Relaxed structures: TiCrIr6

In TiCrIr6, one Ir atom in 24 (site 2 of 2) was replaced by Ru or Pt. All runs used one cell of 32 atoms, in which the atoms and the lattice relaxed.

Ru substituting for Ir (site 2 of 2) in TiCrIr6 (P4/mmm), 1 in 24, spin-polarized, relaxed in PBEsol:
{"group": "Imm2", "cell": {"a": 7.611, "b": 15.179, "c": 7.609}, "sites": [["Cr", "4d", 0, 0.1251, 0.498], ["Cr", "4d", 0, 0.3769, 0.4943], ["Ir", "2a", 0, 0, 0.2561], ["Ir", "2a", 0, 0, 0.7447], ["Ir", "2b", 0, 0.5, 0.7447], ["Ir", "4c", 0.2441, 0.5, 0.5003], ["Ir", "4c", 0.245, 0, 0.5006], ["Ir", "4d", 0, 0.25, 0.7457], ["Ir", "4d", 0, 0.2503, 0.2561], ["Ir", "8e", 0.2441, 0.25, 0.5003], ["Ir", "8e", 0.2488, 0.3753, 0.2506], ["Ir", "8e", 0.2491, 0.1251, 0.2508], ["Ru", "2b", 0, 0.5, 0.2601], ["Ti", "4d", 0, 0.1256, 0.9992], ["Ti", "4d", 0, 0.3751, 0.9997]]}

Ru substituting for Ir (site 2 of 2) in TiCrIr6 (P4/mmm), 1 in 24, spin-polarized, relaxed in r2SCAN (doubtful):
{"group": "Imm2", "cell": {"a": 7.648, "b": 15.322, "c": 7.657}, "sites": [["Cr", "4d", 0, 0.1241, 0.4977], ["Cr", "4d", 0, 0.3752, 0.4999], ["Ir", "2a", 0, 0, 0.7462], ["Ir", "2b", 0, 0.5, 0.2545], ["Ir", "2b", 0, 0.5, 0.7462], ["Ir", "4c", 0.2454, 0, 0.4999], ["Ir", "4c", 0.247, 0.5, 0.5006], ["Ir", "4d", 0, 0.2497, 0.254], ["Ir", "4d", 0, 0.2498, 0.7468], ["Ir", "8e", 0.2455, 0.2498, 0.5], ["Ir", "8e", 0.2488, 0.1247, 0.25], ["Ir", "8e", 0.25, 0.3749, 0.2498], ["Ru", "2a", 0, 0, 0.2579], ["Ti", "4d", 0, 0.1253, 0.9993], ["Ti", "4d", 0, 0.3746, 0.9999]]}

Pt substituting for Ir (site 2 of 2) in TiCrIr6 (P4/mmm), 1 in 24, spin-polarized, relaxed in PBEsol:
{"group": "Imm2", "cell": {"a": 7.611, "b": 15.212, "c": 7.623}, "sites": [["Cr", "4d", 0, 0.1267, 0.5052], ["Cr", "4d", 0, 0.3752, 0.5008], ["Ir", "2a", 0, 0, 0.7442], ["Ir", "2b", 0, 0.5, 0.2545], ["Ir", "2b", 0, 0.5, 0.7443], ["Ir", "4c", 0.243, 0.5, 0.4991], ["Ir", "4c", 0.2454, 0, 0.5001], ["Ir", "4d", 0, 0.2497, 0.2552], ["Ir", "4d", 0, 0.2503, 0.7437], ["Ir", "8e", 0.2449, 0.25, 0.4999], ["Ir", "8e", 0.2481, 0.3747, 0.7498], ["Ir", "8e", 0.2495, 0.1251, 0.7498], ["Pt", "2a", 0, 0, 0.2516], ["Ti", "4d", 0, 0.1258, 0.9991], ["Ti", "4d", 0, 0.3753, 0.0007]]}

Pt substituting for Ir (site 2 of 2) in TiCrIr6 (P4/mmm), 1 in 24, spin-polarized, relaxed in r2SCAN (doubtful):
{"group": "Imm2", "cell": {"a": 7.656, "b": 15.339, "c": 7.665}, "sites": [["Cr", "4d", 0, 0.1264, 0.5032], ["Cr", "4d", 0, 0.3749, 0.4998], ["Ir", "2a", 0, 0, 0.7456], ["Ir", "2b", 0, 0.5, 0.2534], ["Ir", "2b", 0, 0.5, 0.7458], ["Ir", "4c", 0.2446, 0.5, 0.4992], ["Ir", "4c", 0.2472, 0, 0.5005], ["Ir", "4d", 0, 0.2497, 0.2539], ["Ir", "4d", 0, 0.2506, 0.7458], ["Ir", "8e", 0.2464, 0.2499, 0.5001], ["Ir", "8e", 0.2482, 0.3747, 0.7501], ["Ir", "8e", 0.25, 0.1251, 0.7502], ["Pt", "2a", 0, 0, 0.2509], ["Ti", "4d", 0, 0.1257, 0.9987], ["Ti", "4d", 0, 0.3753, 0.0003]]}
